Relaxed structures: Cd2Mn3O8

One point defect at a time was put into Cd2Mn3O8: O vacancy (next to 1 Cd and 3 Mn); Cd vacancy (6-fold site). The perfect cell has 26 atoms. Its lattice was held, and the atoms relaxed.

A neutral O vacancy (next to 1 Cd and 3 Mn) in Cd2Mn3O8 (P63mc), 26-atom cell, spin-polarized, relaxed in PBE (VASP):
25
Lattice="5.9062 0 0 -2.9531 5.1149 0 0 0 10.3595" pbc="T T T"
Cd 2.949 1.703 0.292
O 1.342 0.771 1.591
O 4.556 0.771 1.591
O -0.004 3.405 1.554
O 2.949 3.555 1.591
Mn -0.004 1.662 2.568
Mn -1.513 4.275 2.568
Mn 1.505 4.275 2.568
O 2.949 5.109 3.547
O -1.326 2.641 3.629
O 1.318 2.641 3.629
O -0.004 4.933 3.628
Cd 2.949 1.699 4.844
Cd -0.004 3.411 5.431
O -0.004 1.561 6.719
O -1.609 4.343 6.716
O 1.601 4.343 6.716
Mn 1.426 0.832 7.687
Mn 4.472 0.832 7.687
Mn 2.949 3.469 7.685
O -0.004 0.007 8.713
O 2.949 0.238 8.696
O 1.676 2.446 8.694
O 4.223 2.446 8.694
Cd -0.004 3.414 9.675

A neutral Cd vacancy (6-fold site) in Cd2Mn3O8 (P63mc), 26-atom cell, spin-polarized, relaxed in PBE (VASP):
{"group": "P3m1", "cell": {"a": 5.906, "c": 10.359}, "sites": [["Cd", "1a", 0, 0, 0.0299], ["Cd", "1a", 0, 0, 0.4411], ["Cd", "1c", "2/3", "1/3", 0.9318], ["Mn", "3d", 0.0038, 0.5019, 0.2441], ["Mn", "3d", 0.1725, 0.3449, 0.7469], ["O", "1a", 0, 0, 0.6508], ["O", "1b", "1/3", "2/3", 0.3396], ["O", "1b", "1/3", "2/3", 0.8481], ["O", "1c", "2/3", "1/3", 0.1447], ["O", "3d", 0.0293, 0.5147, 0.6639], ["O", "3d", 0.1837, 0.3673, 0.1504], ["O", "3d", 0.2855, 0.1427, 0.8505], ["O", "3d", 0.3697, 0.1849, 0.3351]]}
